Relaxed structures: Mn2SbBi

In Mn2SbBi, every Bi atom was replaced by As, Cd or Pb. Each began in the structure of Mn2SbBi, and the atoms and the lattice relaxed within its symmetry.

Mn2SbAs (P-6m2), spin-polarized, relaxed in PBE (Quantum ESPRESSO):
{"group": "P-6m2", "cell": {"a": 3.847, "c": 5.659}, "sites": [["As", "1c", "1/3", "2/3", 0], ["Mn", "2i", "2/3", "1/3", 0.2305], ["Sb", "1b", 0, 0, 0.5]]}
